Crystal record: Ho2La5Mn4C9 (C2/m)

The starting structure is that of La7Os4C9 (C2/m), with the La on one of its sites replaced by Ho, and Os replaced by Mn.

VASP relaxed the atoms and the lattice in PBE, with PBE PAW potentials (C, Mn_pv, La, Ho_3), a 520 eV cutoff, Gaussian smearing of 0.1 eV and 6×6×3 k-points along the computed cell's own vectors. The spins are collinear and spin–orbit coupling is left out, so no moment has an orbital part. An atom's moment is the part within a sphere round it, so the atoms' moments needn't add up to the cell's. In a test, a search of spin orders like the one below ended with antiparallel spins for three in four known antiferromagnets, and with parallel ones for seven in eight ferromagnets.

Computing times, on virtual CPUs of a shared server
Method | k-points | Work | Runs | Total CPU time
PBE (VASP) | 6×6×3 | 1 cell of 20 atoms, relaxed | 6 | 19 h
A total includes any relaxation, mostly from another method's geometry, and further runs for band edges, spin states, other properties or references, whose cells and meshes can differ.

The 4f electrons of Ho are frozen in the core, as in Ho³⁺, so no computed moment includes theirs. By Hund's rules the free ion has 10 μB, from spin and orbit together, and a crystal's field can lower that. The PBE formation energy is against the pure elements, each relaxed by the same method, and has no fitted corrections. In a test on known compounds, such values lay typically 0.05 eV per atom from measured enthalpies, and over 0.18 in one case of ten. It doesn't show whether the crystal is stable against other compounds.

The crystal is monoclinic (C2/m). Its 20-atom cell in fractional coordinates:
a, b, c = 6.449, 6.449, 11.576 Å; α, β, γ = 110.27°, 110.27°, 48.14°
C 0.6155 0.6155 0.2977
C 0.0914 0.0914 0.8211
C 0.607 0.607 0.6084
C 0.7861 0.7861 0.1427
C 0.2139 0.2139 0.8573
C 0.5 0.5 0
C 0.9086 0.9086 0.1789
C 0.3845 0.3845 0.7023
C 0.393 0.393 0.3916
Mn 0.6339 0.6339 0.1464
Mn 0.4388 0.4388 0.5678
Mn 0.5612 0.5612 0.4322
Mn 0.3661 0.3661 0.8536
La 0.6357 0.6357 0.8508
La 0.8586 0.8586 0.6764
La 0.1414 0.1414 0.3236
La 0 0 0
La 0.3643 0.3643 0.1492
Ho 0.858 0.858 0.3726
Ho 0.142 0.142 0.6274

Spin moments in μB, without the 4f electrons of Ho, in the same order of atoms:
PBE: 0.00 0.00 0.00 0.00 0.00 0.00 0.00 0.00 0.00 0.00 0.01 0.01 0.00 0.00 0.00 0.00 0.00 0.00 0.00 0.00

Property | Method and value
Net spin moment of the 20-atom cell, without the 4f electrons of Ho | PBE gives 0.01 μB
Formation energy | PBE gives −0.241 eV/atom
Volume | PBE gives 16.59 Å³ per atom

In PBE the state given has no atom with a moment of 0.1 μB or more, and no gap or one of under 0.1 eV. Its spins started with sizes of 4 μB on Mn. The crystal was first relaxed from a start with parallel spins, and two other patterns of signs were then tried at that geometry. The first state is the one given. The nearest other had no atom with a moment of 0.1 μB or more, with a net moment of 0.00 μB for this cell, and lay within 1 meV per atom of Mn of it, above or below. So small a difference leaves the true order open. The relaxation kept the symmetry of the atoms and their starting spins. Any distortions of under 0.02 Å were then averaged out.